Computed properties of Au5InGe (P4/mmm)

The starting structure is a calculated one from the Alexandria database (agm002214899).

Our DFT code relaxed the cell in r2SCAN, with our DFT code's soft PAW datasets, plane waves to 500 eV, Gaussian smearing of 0.1 eV. That geometry also served for the hybrid HSE06 (our DFT code). A copy was also relaxed with PBEsol (our DFT code).

Computing times, on virtual CPUs of a shared AMD EPYC server
Method | k-points | One run
r2SCAN (our DFT code) | 8×8×5 | 49 s on 1 CPU
r2SCAN (GPAW) | 8×8×5 | not given
PBEsol (our DFT code) | 8×8×5 | 30 s on 1 CPU
mBEEF (VASP) | 8×8×5 | not given
SCAN (VASP) | 8×8×5 | not given
HSE06 (our DFT code) | 7×7×4 | 65 s on 4 CPUs
One run is the wall time to compute the 7-atom cell from scratch, at fixed geometry with those k-points, plus any analysis of its bands, orbitals and charges, which differs between methods.

HSE06 tends to make a metal's bands too wide and its moments too large, so a GGA is often nearer to measurement. The density of states is a broadened average over interpolated bands, and can be 20% or more from the value at the Fermi level itself.

Property | r2SCAN | HSE06 | PBEsol
Formation energy (eV/atom) | −0.017 | n/a | −0.040
Volume per atom (Å³) | 18.82 | n/a | 18.35
Bulk modulus (GPa) | n/a | n/a | 126
Density of states at E_F (states/eV per atom) | 0.32 | 0.24 | 0.33
Highest phonon at Γ (cm⁻¹) | n/a | n/a | 178

It has no band gap in r2SCAN. It has none in HSE06 either. The machine-learned potential SevenNet-0 has no result, as it relaxes the parent to another structure.

The crystal is tetragonal (P4/mmm). Its primitive cell in fractional coordinates:
a, b, c = 4.367, 4.367, 6.908 Å; α, β, γ = 90°, 90°, 90°
Ge 0 0 0.5
In 0.5 0.5 0
Au 0 0 0
Au 0 0.5 0.2826
Au 0 0.5 0.7174
Au 0.5 0 0.2826
Au 0.5 0 0.7174